Computed properties of Y2ScInN4 (I4/mmm)

This crystal was derived from Y2ScAlN4 (I4/mmm; itself made from ScN by substitution) by replacing Al by In.

Structure relaxed by PBE in our DFT code. Also run on that structure: the hybrid HSE03 (our DFT code) and mBJ (VASP). Relaxed separately: the machine-learned potential SevenNet-l3i5.

Computing times, on virtual CPUs of a shared Intel Xeon (Granite Rapids) server
Method | k-points | One run
PBE (our DFT code) | 10×10×10 | 67 s on 1 CPU
mBJ (VASP) | 10×10×10 | not given
HSE03 (our DFT code) | 6×6×6 | 3.2 min on 2 CPUs
SevenNet-l3i5 | n/a | under 1 s on 1 CPU
One run is the wall time to compute the 8-atom cell from scratch, at fixed geometry with those k-points, plus any analysis of its bands, orbitals and charges, which differs between methods.

data_Y2ScInN4
_symmetry_space_group_name_H-M 'I4/mmm'
_symmetry_Int_Tables_number 139
_cell_length_a 4.768
_cell_length_b 4.768
_cell_length_c 9.589
_cell_angle_alpha 90
_cell_angle_beta 90
_cell_angle_gamma 90
loop_
_atom_site_label
_atom_site_fract_x
_atom_site_fract_y
_atom_site_fract_z
N1 0 0.5 0
N2 0 0 0.2664
In1 0 0 0
Sc1 0 0 0.5
Y1 0 0.5 0.25

Y has 6 N at 2.39 to 2.40 Å; Sc has 6 N at 2.24 to 2.38 Å; In has 6 N at 2.38 to 2.55 Å.

Property | Method and value
Band gap (eV) | PBE gives 0.49, HSE03 gives 1.22, mBJ gives 1.34
Formation energy (eV/atom) | PBE gives −1.184, SevenNet-l3i5 gives −1.226
Volume per atom (Å³) | PBE gives 13.62, SevenNet-l3i5 gives 13.68
Bulk modulus (GPa) | PBE gives 161, SevenNet-l3i5 gives 155
Harmonic-mean electron mass (m_e) | PBE gives 0.122, mBJ gives 0.227
Harmonic-mean hole mass (m_e) | PBE gives 0.26
Shear modulus (GPa) | PBE gives 110, SevenNet-l3i5 gives 92
Highest TO phonon at Γ (cm⁻¹) | PBE gives 501, SevenNet-l3i5 gives 501

In PBE the gap is direct; the valence edge is mainly N p; the conduction edge is mainly In s and N p.

At 0 K, PBE finds no imaginary vibration at the zone centre.